Relaxed structures: HfTa2W2C5

In HfTa2W2C5, every Hf atom was replaced by Ti or Zr. Each began in the structure of HfTa2W2C5, and the atoms and the lattice relaxed within its symmetry.

TiTa2W2C5 (Imm2), unstable to distortion according to a learned potential, relaxed in PBEsol (VASP):
{"group": "Imm2", "cell": {"a": 3.091, "b": 4.368, "c": 15.496}, "sites": [["C", "2b", 0, 0.5, 0.0018], ["C", "2b", 0, 0.5, 0.1982], ["C", "2b", 0, 0.5, 0.4023], ["C", "2b", 0, 0.5, 0.5991], ["C", "2b", 0, 0.5, 0.7988], ["Ta", "2a", 0, 0, 0.402], ["Ta", "2a", 0, 0, 0.8003], ["Ti", "2a", 0, 0, 0.001], ["W", "2a", 0, 0, 0.1987], ["W", "2a", 0, 0, 0.5979]]}

ZrTa2W2C5 (Imm2), unstable to distortion according to a learned potential, relaxed in PBEsol (VASP):
{"group": "Imm2", "cell": {"a": 3.136, "b": 4.446, "c": 15.71}, "sites": [["C", "2b", 0, 0.5, 0.0011], ["C", "2b", 0, 0.5, 0.1972], ["C", "2b", 0, 0.5, 0.3958], ["C", "2b", 0, 0.5, 0.6068], ["C", "2b", 0, 0.5, 0.7992], ["Ta", "2a", 0, 0, 0.3988], ["Ta", "2a", 0, 0, 0.7969], ["W", "2a", 0, 0, 0.2025], ["W", "2a", 0, 0, 0.5997], ["Zr", "2a", 0, 0, 0.002]]}
